Trigonal Ag2NiAl4 from first principles

This crystal was derived from Pt2NiAl4 (R-3m) by replacing Pt by Ag.

r2SCAN: meta-GGA DFT (our DFT code), gave the structure
HSE06: hybrid DFT (our DFT code), relaxed for itself
PBEsol: plane-wave DFT (our DFT code), relaxed for itself
PET-OMat-S: machine-learned potential, relaxed for itself

Computing times, on virtual CPUs of a shared AMD EPYC server
Method | k-points | One run
r2SCAN (our DFT code) | 10×10×10 | 44 s on 1 CPU
r2SCAN (VASP) | 10×10×10 | not given
PBEsol (our DFT code) | 10×10×10 | 31 s on 1 CPU
LAK (VASP) | 10×10×10 | not given
HSE06 (our DFT code) | 8×8×8 | 44 s on 6 CPUs
PET-OMat-S | n/a | under 1 s on 1 CPU
PBEsol+DMFT (w2dynamics) | 10×10×10 | not given
One run is the wall time to compute the 7-atom cell from scratch, at fixed geometry with those k-points, plus any analysis of its bands, orbitals and charges, which differs between methods. DMFT's k-points and times are for primitive cells, which can have fewer atoms, and one run covers its bands and all the iterations of its loop.

The properties listed below are for a state with no moment on Ni. HSE06 tends to make a metal's bands too wide and its moments too large, so a GGA is often nearer to measurement. The density of states is a broadened average over interpolated bands, and can be 20% or more from the value at the Fermi level itself.

Trigonal, R-3m (No. 166, hexagonal axes), with a = 4.277 Å, c = 20.964 Å
Al 6c (0, 0, 0.1250), 6c (0, 0, 0.3731)
Ni 3a (0, 0, 0)
Ag 6c (0, 0, 0.2478)

Property | Method and value
Formation energy (eV/atom) | r2SCAN gives −0.132, HSE06 gives −0.145, PBEsol gives −0.169, PET-OMat-S gives −0.138
Volume per atom (Å³) | r2SCAN gives 15.81, HSE06 gives 15.93, PBEsol gives 15.69, PET-OMat-S gives 16.19
Bulk modulus (GPa) | r2SCAN gives 115, HSE06 gives 109, PBEsol gives 114
Density of states at E_F (states/eV per atom) | r2SCAN gives 0.27, HSE06 gives 0.23, PBEsol gives 0.28
Shear modulus (GPa) | r2SCAN gives 38, PBEsol gives 35
Debye temperature from elasticity (K) | r2SCAN gives 345, PBEsol gives 329
Highest phonon at Γ (cm⁻¹) | HSE06 gives 292, PBEsol gives 293, PET-OMat-S gives 274

It has no band gap in r2SCAN. It has none in HSE06 either. LAK in the program VASP disagrees on the formation energy, giving 0.010 eV/atom. The force field EAM has no result, as it relaxes the crystal to another structure. Dynamical mean-field theory (PBEsol+DMFT in w2dynamics; U = 8.5 eV and J = 0.93 eV on Ni d) describes the paramagnet at 600 K. Such results depend on U and J. The paramagnet is a Fermi liquid. It has a mass enhancement of 1.1 and no large unscreened d moment.

At 0 K, PBEsol finds no imaginary vibration at the zone centre, though PET-OMat-S finds almost no stiffness against one strain.